Relaxed structures: Ga7AlP2As6

In Ga7AlP2As6, one Ga atom in 21 (site 4 of 7) was replaced by Zn or In. All runs used one cell of 48 atoms, in which the atoms and the lattice relaxed.

Ga7AlP2As6 (R3m), relaxed in PBEsol:
{"group": "R3m", "cell": {"a": 3.963, "c": 77.696}, "sites": [["Al", "3a", 0, 0, 0.6259], ["As", "3a", 0, 0, 0.1551], ["As", "3a", 0, 0, 0.2818], ["As", "3a", 0, 0, 0.4063], ["As", "3a", 0, 0, 0.5306], ["As", "3a", 0, 0, 0.6575], ["As", "3a", 0, 0, 0.9062], ["Ga", "3a", 0, 0, 0.0017], ["Ga", "3a", 0, 0, 0.1235], ["Ga", "3a", 0, 0, 0.2503], ["Ga", "3a", 0, 0, 0.3748], ["Ga", "3a", 0, 0, 0.4991], ["Ga", "3a", 0, 0, 0.7504], ["Ga", "3a", 0, 0, 0.8747], ["P", "3a", 0, 0, 0.032], ["P", "3a", 0, 0, 0.7807]]}

Zn substituting for Ga (site 4 of 7) in Ga7AlP2As6 (R3m), 1 in 21, relaxed in r2SCAN:
48
Lattice="5.9555 3.4384 0.0009 5.9559 -3.4392 0.0005 -1.9881 -1.1479 -25.8835" pbc="T T T"
Ga 1.982 -1.149 -25.751
Ga 5.952 -1.149 -25.755
Ga 3.967 2.29 -25.751
P 1.982 -1.148 -23.394
P 5.952 -1.149 -23.399
P 3.967 2.29 -23.393
Ga 3.969 -2.294 -22.649
Ga 7.935 -2.294 -22.649
Ga 5.952 1.141 -22.649
As 3.974 -2.291 -20.204
As 7.932 -2.291 -20.204
As 5.953 1.137 -20.204
Ga -0.004 -0.012 -19.347
Ga 3.958 0.003 -19.346
Ga 7.946 0.002 -19.345
P -0.002 -0.005 -17.006
P 3.966 0.001 -17.005
P 7.943 0 -17.005
Ga 1.983 -1.148 -16.342
Zn 5.953 -1.148 -16.347
Ga 3.968 2.291 -16.341
As 1.985 -1.147 -13.855
As 5.955 -1.147 -13.874
As 3.97 2.292 -13.855
Ga 3.986 -2.284 -13.037
Ga 7.924 -2.284 -13.036
Ga 5.955 1.126 -13.036
As 3.968 -2.294 -10.569
As 1.988 1.145 -10.568
As 5.956 1.149 -10.568
Ga 5.956 -3.437 -9.744
Ga 3.972 -0.002 -9.744
Ga 7.938 -0.002 -9.743
As 0 0.001 -7.286
As 3.971 0 -7.285
As 7.941 -0.001 -7.285
Ga 1.985 -1.147 -6.457
Ga 5.956 -1.147 -6.454
Ga 3.97 2.292 -6.456
As 1.985 -1.147 -3.999
As 5.956 -1.147 -3.997
As 3.97 2.292 -3.998
Al 3.97 -2.293 -3.171
Al 1.985 1.145 -3.171
Al 5.955 1.146 -3.17
As 3.971 -2.293 -0.715
As 1.985 1.145 -0.715
As 5.955 1.146 -0.714

Zn substituting for Ga (site 4 of 7) in Ga7AlP2As6 (R3m), 1 in 21, relaxed in PBEsol:
48
Lattice="5.9448 3.4323 0.0009 5.9454 -3.4333 0.0005 -1.9846 -1.1458 -25.8364" pbc="T T T"
Ga 1.978 -1.147 -25.696
Ga 5.942 -1.147 -25.7
Ga 3.96 2.286 -25.695
P 1.978 -1.146 -23.343
P 5.942 -1.147 -23.348
P 3.96 2.286 -23.342
Ga 3.962 -2.29 -22.604
Ga 7.921 -2.29 -22.604
Ga 5.941 1.139 -22.604
As 3.967 -2.287 -20.163
As 7.917 -2.287 -20.163
As 5.942 1.134 -20.163
Ga -0.004 -0.013 -19.306
Ga 3.95 0.003 -19.306
Ga 7.932 0.002 -19.305
P 5.944 -3.43 -16.968
P 3.965 -0.004 -16.968
P 7.921 -0.004 -16.967
Ga 1.979 -1.146 -16.32
Zn 5.943 -1.146 -16.328
Ga 3.961 2.287 -16.319
As 5.945 -1.145 -13.869
As 1.981 -1.145 -13.838
As 3.962 2.288 -13.838
Ga 3.98 -2.279 -13.02
Ga 7.908 -2.28 -13.019
Ga 5.944 1.122 -13.019
As 3.961 -2.29 -10.558
As 1.984 1.143 -10.558
As 5.945 1.147 -10.557
Ga 5.945 -3.431 -9.731
Ga 3.965 -0.002 -9.731
Ga 7.924 -0.002 -9.73
As 0 0.001 -7.277
As 3.964 0 -7.277
As 7.927 -0.001 -7.276
Ga 1.982 -1.145 -6.447
Ga 5.945 -1.145 -6.445
Ga 3.963 2.288 -6.447
As 1.982 -1.145 -3.994
As 5.945 -1.145 -3.992
As 3.963 2.288 -3.993
Al 3.963 -2.289 -3.16
Al 1.982 1.143 -3.16
Al 5.944 1.144 -3.159
As 3.964 -2.289 -0.705
As 1.982 1.143 -0.705
As 5.944 1.144 -0.704

In substituting for Ga (site 4 of 7) in Ga7AlP2As6 (R3m), 1 in 21, relaxed in r2SCAN:
48
Lattice="5.9742 3.4492 0.0001 5.9742 -3.4492 0.0001 -1.9918 -1.15 -26.0145" pbc="T T T"
Ga 1.991 -1.15 -25.906
Ga 5.974 -1.15 -25.917
Ga 3.982 2.299 -25.906
P 5.974 -1.15 -23.558
P 1.991 -1.15 -23.543
P 3.982 2.299 -23.543
Ga 3.988 -2.296 -22.811
Ga 7.96 -2.296 -22.811
Ga 5.974 1.143 -22.811
As 3.996 -2.292 -20.357
As 7.952 -2.292 -20.357
As 5.974 1.134 -20.357
Ga 0 -0.024 -19.527
Ga 3.962 0.012 -19.527
Ga 7.986 0.012 -19.527
P 0 -0.122 -17.167
P 3.877 0.061 -17.167
P 8.071 0.061 -17.167
Ga 1.991 -1.15 -16.378
In 5.974 -1.15 -16.364
Ga 3.983 2.299 -16.378
As 1.991 -1.15 -13.904
As 3.983 2.299 -13.904
As 5.974 -1.15 -13.762
Ga 3.964 -2.311 -13.03
Ga 2.01 1.139 -13.03
Ga 5.974 1.172 -13.03
As 3.973 -2.305 -10.578
As 2.001 1.144 -10.578
As 5.974 1.161 -10.578
Ga 5.974 -3.444 -9.75
Ga 3.988 -0.003 -9.75
Ga 7.961 -0.003 -9.75
As 5.974 -3.446 -7.299
As 3.986 -0.002 -7.299
As 7.963 -0.002 -7.299
Ga 1.991 -1.15 -6.473
Ga 5.974 -1.15 -6.464
Ga 3.983 2.3 -6.473
As 1.991 -1.151 -4.016
As 5.975 -1.149 -4.01
As 9.956 -1.149 -4.016
Al 3.983 -2.3 -3.191
Al 1.992 1.148 -3.191
Al 5.973 1.151 -3.191
As 3.984 -2.299 -0.734
As 1.992 1.148 -0.734
As 5.973 1.151 -0.734

In substituting for Ga (site 4 of 7) in Ga7AlP2As6 (R3m), 1 in 21, relaxed in PBEsol:
48
Lattice="5.9642 3.4434 0.0002 5.9642 -3.4435 0.0001 -1.9887 -1.1481 -25.9748" pbc="T T T"
Ga 1.988 -1.148 -25.86
Ga 5.963 -1.148 -25.872
Ga 3.975 2.295 -25.859
P 1.987 -1.148 -23.501
P 5.963 -1.148 -23.518
P 3.975 2.295 -23.501
Ga 3.981 -2.293 -22.776
Ga 7.946 -2.293 -22.776
Ga 5.963 1.141 -22.776
As 3.99 -2.288 -20.325
As 7.938 -2.288 -20.326
As 5.964 1.132 -20.326
Ga 0 -0.024 -19.496
Ga 3.956 0.011 -19.496
Ga 7.972 0.011 -19.496
P 0 -0.119 -17.141
P 3.873 0.059 -17.141
P 8.055 0.059 -17.141
Ga 1.988 -1.148 -16.357
Ga 3.976 2.295 -16.357
In 5.964 -1.148 -16.343
As 1.988 -1.148 -13.888
As 3.976 2.296 -13.888
As 5.964 -1.148 -13.746
Ga 3.956 -2.307 -13.015
Ga 2.008 1.136 -13.015
Ga 5.964 1.171 -13.015
As 3.967 -2.301 -10.566
As 1.998 1.142 -10.566
As 5.964 1.159 -10.566
Ga 5.964 -3.437 -9.738
Ga 3.982 -0.003 -9.738
Ga 7.947 -0.003 -9.738
As 5.964 -3.44 -7.29
As 3.98 -0.002 -7.29
As 7.949 -0.002 -7.291
Ga 1.988 -1.148 -6.465
Ga 5.964 -1.148 -6.454
Ga 3.976 2.296 -6.465
As 1.988 -1.149 -4.013
As 5.965 -1.147 -4.004
As 9.939 -1.148 -4.012
Al 3.976 -2.296 -3.181
Al 1.989 1.146 -3.181
Al 5.963 1.15 -3.181
As 3.977 -2.295 -0.726
As 1.988 1.145 -0.726
As 5.962 1.149 -0.726
